Relaxed structures from a DFT study of interstitial Cu in C (Fd-3m)

They can include metastable forms and reference structures, such as a clean host or a free molecule. Learned potentials proposed many of the starting structures, and made any amorphous part.

A periodic cell (C280Cu, charge -1, net moment 2 μB), relaxed in r2SCAN with forces of up to 0.12 eV/Å left:
281
Lattice="0 -7.1195 10.6792 -7.1195 -10.6792 0 10.6792 0 -7.1195" pbc="T T T"
C 4.032 -10.251 -6.656
C 9.361 -1.376 -6.645
C 4.893 -7.567 -5.782
C 6.673 -5.788 -5.784
C 8.457 -4.014 -5.779
C 3.156 -9.351 -5.737
C 8.455 -0.488 -5.739
C 2.235 -10.247 -4.871
C 4.026 -8.459 -4.868
C 5.783 -6.677 -4.895
C 7.566 -4.901 -4.894
C 5.787 -3.121 -4.897
C 9.35 -3.131 -4.883
C 7.57 -1.363 -4.869
C 3.12 -11.13 -3.991
C 1.336 -9.345 -4
C 4.904 -9.341 -3.987
C 3.117 -7.566 -4
C 6.675 -7.565 -4.005
C 4.895 -5.787 -4.006
C 6.676 -4.01 -4.005
C 4.897 -2.229 -4.011
C 8.457 -2.242 -3.989
C 6.676 -0.449 -4.002
C 2.228 -12.019 -3.108
C 0.446 -10.23 -3.117
C 4.008 -10.235 -3.104
C 2.225 -8.454 -3.112
C 5.791 -8.455 -3.106
C 0.443 -6.674 -3.115
C 4.005 -6.676 -3.115
C 7.569 -6.682 -3.12
C 2.223 -4.9 -3.12
C 5.788 -4.9 -3.117
C 4.01 -3.123 -3.122
C 7.567 -3.124 -3.11
C 5.784 -1.336 -3.12
C 3.116 -12.905 -2.222
C -2.225 -11.124 -2.229
C 1.332 -11.116 -2.231
C 4.893 -11.123 -2.215
C -0.448 -9.34 -2.229
C 3.115 -9.343 -2.221
C 1.334 -7.564 -2.226
C 4.899 -7.564 -2.223
C -0.445 -5.786 -2.223
C 3.11 -5.785 -2.234
C 6.682 -5.787 -2.228
C 1.339 -4.013 -2.227
C 4.893 -4.007 -2.236
C 8.459 -4.01 -2.226
C 3.128 -2.239 -2.231
C 6.671 -2.222 -2.232
C 0.44 -11.994 -1.352
C 3.995 -4.898 -1.352
C 2.225 -13.793 -1.34
C 4.003 -12.014 -1.329
C -1.34 -10.225 -1.341
C 2.223 -10.231 -1.336
C 5.786 -10.233 -1.329
C -3.116 -8.452 -1.337
C 0.443 -8.452 -1.338
C 4.007 -8.453 -1.333
C 7.573 -8.459 -1.334
C -1.336 -6.674 -1.335
C 2.224 -6.675 -1.338
C 5.787 -6.672 -1.337
C 0.447 -4.9 -1.334
C 7.578 -4.897 -1.34
C 2.236 -3.13 -1.338
C 5.776 -3.111 -1.349
C 4.004 -1.336 -1.341
C 3.158 -14.69 -0.495
C 1.32 -12.871 -0.469
C -0.459 -11.106 -0.453
C 4.873 -5.779 -0.473
C 8.504 -5.828 -0.517
C 3.114 -4.009 -0.453
C 6.663 -3.987 -0.464
C 4.883 -2.215 -0.451
C 4.891 -12.905 -0.439
C -4.002 -11.125 -0.445
C 3.111 -11.12 -0.443
C -2.23 -9.337 -0.448
C 1.332 -9.341 -0.448
C 4.897 -9.342 -0.441
C -4.006 -7.563 -0.445
C -0.447 -7.564 -0.448
C 3.114 -7.564 -0.447
C 6.682 -7.563 -0.443
C -2.225 -5.787 -0.443
C 1.336 -5.788 -0.447
C -0.441 -4.014 -0.441
C 1.357 -2.251 -0.443
C 9.57 -5.064 0.197
C 3.998 -13.8 0.446
C 0.371 -13.676 0.398
C -1.38 -11.966 0.439
C 2.213 -12.003 0.441
C 5.783 -12.015 0.448
C -3.127 -10.22 0.444
C 0.438 -10.225 0.44
C 4.004 -10.232 0.446
C -4.894 -8.454 0.448
C -1.338 -8.451 0.442
C 2.225 -8.454 0.441
C 5.79 -8.451 0.449
C -3.116 -6.676 0.445
C 0.446 -6.677 0.442
C 4.003 -6.671 0.438
C 7.579 -6.668 0.444
C -1.332 -4.901 0.447
C 2.227 -4.898 0.441
C 5.733 -4.878 0.4
C 3.989 -3.105 0.438
C 2.23 -1.339 0.447
C 0.455 -3.13 0.451
C 10.412 -5.843 1.248
C -4.013 -12.896 1.335
C 3.091 -12.9 1.336
C -0.514 -12.822 1.321
C -5.772 -11.129 1.347
C -2.253 -11.095 1.331
C 1.324 -11.109 1.335
C 4.889 -11.126 1.338
C 6.673 -9.352 1.34
C -4.011 -9.337 1.337
C -0.451 -9.339 1.331
C 3.115 -9.341 1.334
C -2.226 -7.564 1.333
C 1.336 -7.566 1.33
C 4.897 -7.556 1.335
C -0.442 -5.79 1.334
C 3.115 -5.785 1.33
C 6.591 -5.717 1.309
C 1.339 -4.013 1.336
C 4.861 -3.98 1.326
C 8.47 -7.621 1.356
C -0.437 -2.248 1.353
C 1.036 -14.329 1.463
Cu 8.741 -5.278 1.74
C 0.08 -15.252 2.104
C 4.045 -15.586 2.208
C -1.417 -13.721 2.239
C -6.669 -12.02 2.234
C -3.144 -11.986 2.229
C 0.419 -11.976 2.23
C 3.995 -12.016 2.224
C -4.895 -10.228 2.236
C -1.348 -10.223 2.221
C 2.222 -10.229 2.224
C 5.782 -10.239 2.227
C -3.118 -8.452 2.224
C 0.445 -8.455 2.218
C 4.008 -8.452 2.222
C 7.563 -8.476 2.233
C -1.332 -6.679 2.222
C 2.23 -6.678 2.218
C 5.784 -6.653 2.224
C 0.45 -4.902 2.224
C 3.998 -4.886 2.218
C 2.224 -3.113 2.224
C 2.157 -13.719 2.252
C 9.411 -6.857 2.324
C 3.095 -14.698 3.111
C -5.783 -12.905 3.119
C -2.274 -12.856 3.119
C 4.887 -12.909 3.113
C -4.017 -11.11 3.121
C -0.46 -11.104 3.117
C 3.109 -11.119 3.118
C 6.673 -11.13 3.117
C 8.46 -9.363 3.127
C -2.229 -9.344 3.108
C 1.333 -9.343 3.113
C 4.896 -9.344 3.114
C -0.442 -7.571 3.106
C 3.118 -7.565 3.112
C 6.685 -7.56 3.116
C -2.222 -5.79 3.112
C 1.344 -5.79 3.106
C 4.888 -5.774 3.116
C -0.439 -4.015 3.117
C 3.116 -4.001 3.109
C -0.567 -14.601 3.169
C 1.317 -12.85 3.156
C 1.501 -16.68 3.355
C -1.367 -15.558 4.029
C -3.131 -13.781 4.01
C 0.423 -13.775 4.025
C 3.995 -13.8 4.002
C -4.9 -12.009 4.011
C -1.35 -11.998 4.009
C 2.215 -11.989 4.029
C 5.781 -12.019 4.004
C -3.119 -10.229 4.008
C 0.442 -10.229 4.007
C 4.005 -10.234 4.003
C 7.567 -10.246 4.011
C -1.335 -8.469 3.99
C 2.229 -8.457 3.999
C 5.79 -8.455 4.002
C 0.456 -6.683 3.99
C 4.01 -6.673 3.999
C -1.327 -4.904 4
C 2.24 -4.895 3.989
C 0.451 -3.119 4.003
C 2.26 -15.618 4.067
C 7.574 -6.718 4.056
C -0.447 -16.463 4.901
C -2.244 -14.678 4.912
C 1.33 -14.692 4.898
C -4.013 -12.898 4.902
C -0.455 -12.891 4.909
C 3.107 -12.904 4.896
C -2.229 -11.117 4.9
C 1.332 -11.112 4.907
C 4.893 -11.128 4.893
C 6.679 -9.352 4.898
C -4.001 -9.342 4.902
C -0.443 -9.349 4.89
C 3.117 -9.346 4.892
C -2.216 -7.592 4.87
C 1.343 -7.571 4.887
C 4.9 -7.565 4.89
C -0.428 -5.799 4.871
C 3.125 -5.787 4.886
C 1.361 -4.009 4.871
C -1.322 -6.722 5.735
C 0.488 -4.896 5.741
C -3.12 -15.571 5.79
C 0.443 -15.574 5.788
C -4.894 -13.795 5.786
C -1.343 -13.788 5.793
C 2.221 -13.798 5.785
C -3.117 -12.011 5.789
C 0.439 -12.008 5.792
C 4.004 -12.019 5.783
C -1.334 -10.236 5.786
C 2.227 -10.234 5.787
C 0.455 -8.471 5.777
C 4.012 -8.458 5.778
C 2.246 -6.682 5.769
C 5.785 -6.675 5.785
C 1.373 -5.8 6.649
C -2.225 -16.464 6.675
C -4.004 -14.685 6.677
C -0.448 -14.682 6.676
C -2.229 -12.9 6.681
C 1.331 -12.905 6.673
C -4.006 -11.124 6.68
C -0.445 -11.124 6.68
C 3.115 -11.129 6.671
C -2.219 -9.352 6.676
C 1.346 -9.353 6.674
C -0.426 -7.595 6.66
C 3.129 -7.573 6.668
C 0.526 -6.745 7.536
C -3.11 -17.356 7.561
C -4.884 -15.577 7.559
C -1.337 -15.571 7.563
C -3.116 -13.792 7.567
C -1.336 -12.015 7.569
C -3.113 -10.238 7.568
C 0.452 -10.243 7.566
C -1.32 -8.479 7.565
C 2.25 -8.478 7.561
C 1.381 -7.607 8.45
C -3.999 -16.467 8.452
C -5.771 -14.681 8.451
C -2.227 -14.682 8.454
C -4.004 -12.902 8.457
C -2.223 -11.127 8.459
C -0.43 -9.364 8.46
C -4.88 -17.364 9.342
C -4.892 -13.791 9.342
C -3.114 -12.016 9.347
C -1.329 -10.246 9.35
C 0.49 -8.502 9.351
C -5.768 -16.473 10.238
C -0.371 -7.65 10.269

A periodic cell (C280Cu, charge -2, net moment 1 μB), relaxed in r2SCAN:
281
Lattice="0 -7.1195 10.6792 -7.1195 -10.6792 0 10.6792 0 -7.1195" pbc="T T T"
C 3.992 -10.224 -6.67
C 9.341 -1.342 -6.669
C 3.098 -9.329 -5.783
C 4.891 -7.557 -5.783
C 6.674 -5.784 -5.782
C 8.454 -4.006 -5.78
C 8.45 -0.467 -5.789
C 2.193 -10.21 -4.906
C 3.998 -8.444 -4.893
C 5.784 -6.671 -4.892
C 7.565 -4.896 -4.891
C 5.784 -3.124 -4.891
C 9.347 -3.118 -4.891
C 7.561 -1.359 -4.889
C 3.099 -11.108 -4.012
C 1.301 -9.292 -4.018
C 4.889 -9.337 -4.009
C 6.673 -7.562 -4.004
C 3.121 -7.542 -4.002
C 4.9 -5.778 -4.001
C 6.677 -4.008 -4.001
C 4.883 -2.249 -3.994
C 8.456 -2.234 -4.004
C 6.65 -0.508 -3.98
C 2.223 -12.009 -3.123
C 0.421 -10.219 -3.132
C 3.998 -10.228 -3.122
C 5.783 -8.453 -3.116
C 2.224 -8.434 -3.11
C 4.01 -6.667 -3.11
C 7.565 -6.674 -3.114
C 2.236 -4.87 -3.101
C 5.789 -4.895 -3.111
C 4.003 -3.121 -3.105
C 7.569 -3.122 -3.111
C 5.78 -1.373 -3.087
C 0.505 -6.584 -2.993
C 3.122 -12.903 -2.236
C -2.229 -11.151 -2.196
C 1.33 -11.115 -2.242
C 4.896 -11.128 -2.242
C -0.438 -9.339 -2.201
C 3.113 -9.336 -2.232
C 4.897 -7.561 -2.226
C 1.363 -7.538 -2.181
C 3.122 -5.776 -2.216
C 6.677 -5.785 -2.224
C -0.434 -5.73 -2.168
C 1.334 -3.986 -2.211
C 4.896 -4.008 -2.218
C 8.461 -4.008 -2.226
C 3.111 -2.225 -2.217
C 6.674 -2.243 -2.214
C 2.237 -13.792 -1.347
C 0.447 -12.008 -1.347
C 4.014 -12.019 -1.347
C -1.332 -10.231 -1.331
C 2.224 -10.23 -1.346
C 5.784 -10.244 -1.35
C -3.116 -8.451 -1.326
C 4.005 -8.457 -1.343
C 7.564 -8.454 -1.338
C 0.458 -8.447 -1.318
C -1.33 -6.661 -1.313
C 2.242 -6.668 -1.315
C 5.787 -6.676 -1.336
C 0.44 -4.863 -1.305
C 4.008 -4.894 -1.331
C 7.57 -4.896 -1.336
C 2.221 -3.106 -1.328
C 5.788 -3.123 -1.329
C 4.002 -1.345 -1.32
C 3.133 -14.686 -0.461
C 1.344 -12.9 -0.463
C 4.914 -12.914 -0.46
C -0.443 -11.11 -0.461
C 3.119 -11.127 -0.459
C 4.896 -9.357 -0.465
C -4.01 -11.121 -0.441
C -2.228 -9.338 -0.445
C 1.341 -9.339 -0.444
C -4.009 -7.562 -0.441
C -0.442 -7.558 -0.435
C 3.124 -7.565 -0.446
C 6.673 -7.568 -0.449
C -2.226 -5.779 -0.434
C 1.329 -5.773 -0.443
C 4.896 -5.787 -0.448
C 8.459 -5.784 -0.448
C -0.45 -3.985 -0.43
C 3.11 -4.002 -0.448
C 6.68 -4.008 -0.448
C 1.328 -2.215 -0.44
C 4.895 -2.225 -0.445
C 0.457 -13.783 0.421
C 4.016 -13.795 0.434
C -1.328 -11.984 0.414
C 2.231 -12.012 0.431
C 5.791 -12.021 0.435
C -3.118 -10.22 0.439
C 0.449 -10.227 0.437
C 4.006 -10.242 0.431
C 2.23 -8.455 0.443
C 5.779 -8.478 0.42
C -4.901 -8.449 0.447
C -1.337 -8.45 0.446
C -3.117 -6.673 0.45
C 0.443 -6.671 0.449
C 4.003 -6.687 0.431
C 7.559 -6.67 0.446
C 2.204 -4.896 0.428
C 5.787 -4.897 0.44
C 9.363 -4.887 0.425
C 0.435 -3.106 0.448
C 4.005 -3.114 0.437
C 2.218 -1.327 0.445
C -1.336 -4.89 0.454
C 1.365 -14.683 1.301
C -4.009 -12.897 1.322
C -0.437 -12.855 1.276
C 3.124 -12.901 1.324
C -5.794 -11.116 1.336
C -2.227 -11.101 1.311
C 1.341 -11.114 1.322
C 4.897 -11.133 1.323
C 3.115 -9.351 1.326
C 6.67 -9.363 1.315
C -4.01 -9.337 1.334
C -0.447 -9.34 1.33
C -2.227 -7.563 1.337
C 1.329 -7.568 1.332
C 4.897 -7.599 1.301
C 8.442 -7.563 1.336
C -0.445 -5.783 1.34
C 3.08 -5.792 1.289
C 6.666 -5.781 1.338
C 10.227 -5.779 1.338
C 1.321 -3.999 1.32
C 4.896 -4.005 1.31
C -0.446 -2.222 1.337
C 3.997 -15.568 2.23
C 2.236 -13.781 2.214
C -1.291 -13.73 2.153
C -6.684 -12.004 2.224
C -3.11 -11.984 2.19
C 0.455 -11.989 2.205
C 4.008 -12.013 2.216
C -4.9 -10.227 2.223
C -1.337 -10.228 2.217
C 2.226 -10.233 2.215
C 5.782 -10.248 2.212
C -3.118 -8.452 2.226
C 0.44 -8.458 2.221
C 3.998 -8.473 2.213
C 7.551 -8.481 2.203
C -1.335 -6.675 2.227
C 2.212 -6.686 2.214
C 5.755 -6.715 2.194
C 9.323 -6.664 2.238
C 0.448 -4.894 2.224
C 3.961 -4.941 2.166
C 7.584 -4.858 2.199
C 2.205 -3.117 2.196
C -0.274 -14.504 2.952
C 4.748 -5.954 2.979
C 1.293 -16.446 3.136
C 3.107 -14.674 3.118
C -5.785 -12.902 3.104
C -2.227 -12.871 3.059
C 4.894 -12.902 3.114
C 1.371 -12.848 3.107
C -4.003 -11.118 3.103
C -0.449 -11.121 3.108
C 3.123 -11.114 3.109
C 6.673 -11.128 3.114
C 1.321 -9.356 3.111
C 4.887 -9.366 3.103
C -2.226 -9.342 3.112
C 8.448 -9.347 3.116
C -0.445 -7.565 3.113
C 3.076 -7.607 3.113
C 6.656 -7.62 3.074
C -2.223 -5.786 3.117
C 1.343 -5.788 3.113
C -0.438 -4.007 3.114
C 3.1 -3.999 3.064
Cu -1.698 -15.173 3.777
C -3.136 -13.755 3.868
C 2.205 -15.551 4.025
C 4.005 -13.783 4.007
C 0.494 -13.718 3.971
C -4.889 -12.017 3.995
C -1.341 -12.013 3.998
C 2.247 -11.982 3.998
C 5.785 -12.014 4.006
C -3.116 -10.233 4
C 0.435 -10.237 4
C 4.002 -10.242 3.998
C 7.562 -10.241 4.007
C -1.335 -8.454 4.003
C 2.198 -8.482 3.999
C 5.763 -8.5 3.994
C 7.529 -6.76 3.985
C 0.449 -6.676 4.003
C 3.962 -6.738 3.98
C -1.329 -4.896 4.004
C 2.249 -4.893 3.997
C 0.455 -3.115 3.999
C 6.478 -6.217 4.813
C 1.386 -14.573 4.91
C -3.965 -12.934 4.859
C -0.444 -12.882 4.91
C 3.139 -12.867 4.899
C -2.224 -11.124 4.89
C 1.332 -11.117 4.898
C 4.899 -11.121 4.896
C 3.084 -9.377 4.896
C 6.669 -9.363 4.895
C -4.005 -9.345 4.889
C -0.447 -9.343 4.895
C 4.814 -7.672 4.9
C -2.224 -7.565 4.892
C 1.332 -7.571 4.895
C -0.439 -5.786 4.891
C 3.141 -5.795 4.897
C 1.357 -4.011 4.885
C -0.676 -15.625 5.185
C -1.882 -14.922 5.466
C -4.861 -13.812 5.769
C 2.266 -13.731 5.791
C -3.104 -12.022 5.777
C 0.448 -11.995 5.793
C 4.019 -11.998 5.788
C -1.337 -10.229 5.784
C 2.21 -10.243 5.789
C 0.441 -8.452 5.788
C 3.955 -8.516 5.787
C 5.687 -6.873 5.812
C -1.333 -6.674 5.782
C 2.23 -6.68 5.787
C 0.46 -4.895 5.775
C -3.078 -15.641 5.906
C 0.504 -15.291 5.892
C -1.273 -13.706 5.967
C -3.989 -14.7 6.7
C -2.22 -12.857 6.727
C 1.359 -12.859 6.704
C -4.002 -11.134 6.659
C -0.447 -11.107 6.686
C 3.118 -11.116 6.684
C -2.228 -9.343 6.673
C 1.326 -9.343 6.681
C -0.449 -7.562 6.677
C 3.101 -7.588 6.685
C 1.339 -5.786 6.676
C -2.234 -16.563 6.757
C -0.345 -14.523 6.87
C -3.123 -17.405 7.614
C -4.894 -15.578 7.578
C -1.3 -15.569 7.628
C -3.108 -13.787 7.586
C -1.335 -11.976 7.602
C -3.118 -10.241 7.556
C 0.44 -10.223 7.574
C 2.214 -8.459 7.573
C -1.341 -8.449 7.567
C 0.442 -6.672 7.569
C -4.01 -16.475 8.472
C -5.786 -14.685 8.458
C -2.219 -14.679 8.477
C -4.004 -12.904 8.461
C -2.227 -11.106 8.469
C -0.452 -9.334 8.461
C 1.327 -7.562 8.461
C -4.897 -13.792 9.348
C -4.903 -17.352 9.354
C -3.115 -12.011 9.351
C -1.342 -10.223 9.355
C 0.435 -8.445 9.351
C -5.795 -16.459 10.239
C -0.458 -7.556 10.241

A periodic cell (C280Cu, net moment 1 μB), relaxed in r2SCAN:
281
Lattice="0 -7.1195 10.6792 -7.1195 -10.6792 0 10.6792 0 -7.1195" pbc="T T T"
C 4.031 -10.251 -6.658
C 9.36 -1.375 -6.648
C 4.89 -7.568 -5.785
C 6.672 -5.787 -5.787
C 8.456 -4.014 -5.782
C 3.152 -9.353 -5.743
C 8.457 -0.487 -5.745
C 2.233 -10.246 -4.875
C 4.021 -8.46 -4.874
C 5.782 -6.676 -4.899
C 7.565 -4.901 -4.896
C 5.786 -3.121 -4.899
C 9.349 -3.131 -4.886
C 7.569 -1.359 -4.874
C 3.119 -11.13 -3.994
C 1.337 -9.345 -4.001
C 4.903 -9.341 -3.99
C 3.117 -7.566 -4.002
C 6.673 -7.564 -4.006
C 4.894 -5.788 -4.008
C 6.677 -4.01 -4.008
C 4.899 -2.228 -4.012
C 8.457 -2.24 -3.994
C 6.676 -0.449 -4.003
C 2.227 -12.017 -3.111
C 0.444 -10.23 -3.118
C 4.007 -10.234 -3.106
C 2.226 -8.454 -3.112
C 5.79 -8.453 -3.106
C 0.444 -6.675 -3.115
C 4.005 -6.675 -3.115
C 7.568 -6.68 -3.12
C 2.224 -4.9 -3.121
C 5.787 -4.899 -3.12
C 4.012 -3.123 -3.123
C 7.567 -3.123 -3.113
C 5.785 -1.335 -3.119
C 3.115 -12.905 -2.226
C -2.224 -11.124 -2.228
C 1.333 -11.114 -2.233
C 4.892 -11.122 -2.217
C -0.447 -9.34 -2.228
C 3.116 -9.341 -2.221
C 1.334 -7.564 -2.225
C 4.898 -7.563 -2.223
C -0.445 -5.786 -2.225
C 3.11 -5.785 -2.233
C 6.68 -5.785 -2.228
C 1.34 -4.014 -2.227
C 4.894 -4.007 -2.236
C 8.46 -4.008 -2.228
C 3.129 -2.24 -2.232
C 6.673 -2.22 -2.234
C 0.441 -11.993 -1.354
C 3.995 -4.897 -1.351
C 5.776 -3.108 -1.352
C 2.226 -13.792 -1.342
C 4.001 -12.014 -1.331
C -1.338 -10.226 -1.34
C 2.223 -10.229 -1.336
C 5.784 -10.232 -1.329
C -3.115 -8.453 -1.337
C 0.444 -8.452 -1.337
C 4.007 -8.452 -1.332
C 7.571 -8.456 -1.333
C -1.335 -6.675 -1.335
C 2.224 -6.676 -1.338
C 5.787 -6.669 -1.336
C 0.447 -4.901 -1.336
C 7.578 -4.893 -1.342
C 2.238 -3.132 -1.338
C 4.006 -1.336 -1.341
C 3.16 -14.684 -0.492
C 1.323 -12.872 -0.474
C -0.455 -11.107 -0.453
C 4.874 -5.777 -0.469
C 8.505 -5.822 -0.516
C 3.115 -4.01 -0.451
C 6.659 -3.986 -0.466
C 4.885 -2.215 -0.45
C 4.89 -12.904 -0.44
C -4.001 -11.125 -0.446
C 3.111 -11.118 -0.445
C -2.229 -9.337 -0.448
C 1.333 -9.339 -0.447
C 4.896 -9.341 -0.441
C -4.006 -7.564 -0.446
C -0.445 -7.563 -0.447
C 3.114 -7.563 -0.446
C 6.68 -7.559 -0.439
C -2.225 -5.787 -0.446
C 1.336 -5.787 -0.447
C -0.441 -4.015 -0.443
C 1.357 -2.253 -0.444
C 9.57 -5.051 0.216
C 3.998 -13.798 0.445
C 0.374 -13.687 0.38
C -1.372 -11.971 0.438
C 2.213 -12.002 0.437
C 5.781 -12.015 0.447
C -3.125 -10.221 0.444
C 0.439 -10.224 0.44
C 4.003 -10.232 0.446
C -4.894 -8.454 0.446
C -1.337 -8.45 0.442
C 2.225 -8.453 0.443
C -3.116 -6.675 0.443
C 0.446 -6.676 0.443
C 4.003 -6.671 0.439
C 7.578 -6.664 0.445
C -1.333 -4.901 0.445
C 2.226 -4.899 0.443
C 5.73 -4.872 0.403
C 0.453 -3.13 0.449
C 3.988 -3.103 0.439
C 2.229 -1.339 0.445
C 5.788 -8.45 0.45
C -4.014 -12.895 1.335
C 3.089 -12.897 1.333
C -0.512 -12.828 1.322
C -5.773 -11.129 1.345
C -2.25 -11.097 1.332
C 1.325 -11.11 1.333
C 4.889 -11.126 1.336
C 6.673 -9.35 1.339
C -4.01 -9.337 1.337
C -0.449 -9.337 1.332
C 3.115 -9.34 1.334
C -2.227 -7.563 1.333
C 1.336 -7.565 1.332
C 4.897 -7.556 1.336
C 10.406 -5.854 1.261
C -0.443 -5.789 1.333
C 3.115 -5.784 1.331
C 6.577 -5.71 1.309
C 1.338 -4.012 1.335
C 4.861 -3.978 1.327
C -0.438 -2.248 1.35
C 1.047 -14.355 1.434
C 8.472 -7.618 1.353
Cu 8.696 -5.272 1.72
C 0.101 -15.26 2.136
C 4.04 -15.588 2.208
C -1.411 -13.723 2.238
C -6.67 -12.02 2.231
C -3.141 -11.988 2.229
C 0.419 -11.978 2.229
C 3.994 -12.015 2.223
C -4.895 -10.229 2.234
C -1.347 -10.222 2.222
C 2.223 -10.229 2.223
C 5.782 -10.239 2.225
C -3.117 -8.451 2.224
C 0.446 -8.454 2.22
C 4.008 -8.452 2.223
C 7.565 -8.474 2.232
C -1.333 -6.678 2.221
C 2.229 -6.676 2.22
C 5.779 -6.651 2.227
C 0.45 -4.902 2.223
C 3.997 -4.885 2.221
C 2.223 -3.114 2.224
C 2.155 -13.712 2.252
C 9.424 -6.85 2.31
C 3.09 -14.699 3.104
C -5.785 -12.905 3.117
C -2.269 -12.863 3.122
C 4.885 -12.909 3.11
C -4.017 -11.111 3.122
C -0.46 -11.105 3.117
C 3.11 -11.119 3.117
C 6.672 -11.129 3.115
C 8.461 -9.362 3.124
C -2.229 -9.342 3.111
C 1.335 -9.341 3.112
C 4.897 -9.344 3.114
C -0.442 -7.569 3.107
C 3.119 -7.564 3.111
C 6.684 -7.56 3.115
C -2.222 -5.789 3.111
C 1.342 -5.789 3.107
C 4.887 -5.772 3.121
C -0.44 -4.014 3.115
C 3.114 -4 3.111
C -0.557 -14.604 3.191
C 1.313 -12.851 3.153
C 1.492 -16.675 3.334
C -1.366 -15.56 4.036
C -3.13 -13.783 4.012
C 0.424 -13.772 4.029
C 3.991 -13.801 3.996
C -4.901 -12.011 4.011
C -1.349 -11.998 4.01
C 2.214 -11.991 4.024
C 5.78 -12.02 4.002
C -3.118 -10.229 4.009
C 0.442 -10.228 4.005
C 4.006 -10.234 4.002
C 7.566 -10.245 4.008
C -1.334 -8.465 3.992
C 2.231 -8.456 4
C 5.79 -8.454 4.001
C 0.455 -6.682 3.992
C 4.009 -6.673 4.001
C -1.328 -4.903 3.999
C 2.237 -4.895 3.992
C 0.45 -3.118 4.002
C 2.255 -15.617 4.059
C 7.571 -6.718 4.051
C -0.447 -16.464 4.903
C -2.246 -14.679 4.915
C 1.328 -14.693 4.899
C -4.013 -12.899 4.902
C -0.456 -12.889 4.911
C 3.107 -12.905 4.893
C -2.23 -11.118 4.901
C 1.332 -11.112 4.905
C 4.893 -11.129 4.891
C 6.678 -9.351 4.896
C -4.003 -9.342 4.903
C -0.443 -9.349 4.89
C 3.119 -9.345 4.892
C -2.218 -7.587 4.873
C 1.344 -7.571 4.887
C 4.901 -7.564 4.891
C -0.429 -5.797 4.873
C 3.124 -5.786 4.887
C 1.356 -4.008 4.873
C -1.321 -6.719 5.738
C 0.487 -4.897 5.744
C -3.121 -15.572 5.792
C 0.442 -15.576 5.789
C -4.896 -13.794 5.786
C -1.343 -13.788 5.795
C 2.221 -13.798 5.784
C -3.119 -12.011 5.79
C 0.44 -12.007 5.792
C 4.004 -12.019 5.781
C -1.334 -10.236 5.786
C 2.228 -10.234 5.785
C 0.455 -8.47 5.776
C 4.014 -8.457 5.778
C 2.245 -6.682 5.77
C 5.787 -6.675 5.787
C -2.224 -16.464 6.675
C -4.006 -14.684 6.678
C -0.448 -14.682 6.677
C -2.229 -12.901 6.681
C 1.332 -12.905 6.673
C -4.007 -11.124 6.68
C -0.445 -11.125 6.678
C 3.116 -11.128 6.669
C -2.22 -9.352 6.675
C 1.345 -9.354 6.673
C -0.425 -7.594 6.66
C 3.13 -7.572 6.667
C 1.371 -5.801 6.65
C 0.527 -6.745 7.537
C -3.109 -17.356 7.561
C -4.885 -15.579 7.559
C -1.336 -15.572 7.564
C -3.117 -13.793 7.567
C -1.336 -12.015 7.568
C -3.114 -10.238 7.568
C 0.452 -10.245 7.564
C -1.321 -8.479 7.562
C 2.252 -8.478 7.559
C 1.38 -7.608 8.448
C -3.998 -16.467 8.452
C -5.773 -14.682 8.45
C -2.226 -14.682 8.454
C -4.006 -12.903 8.456
C -2.224 -11.128 8.458
C -0.429 -9.364 8.458
C -4.881 -17.366 9.341
C -4.894 -13.793 9.342
C -3.116 -12.016 9.345
C -1.329 -10.246 9.348
C 0.489 -8.501 9.35
C -5.769 -16.474 10.237
C -0.371 -7.65 10.267
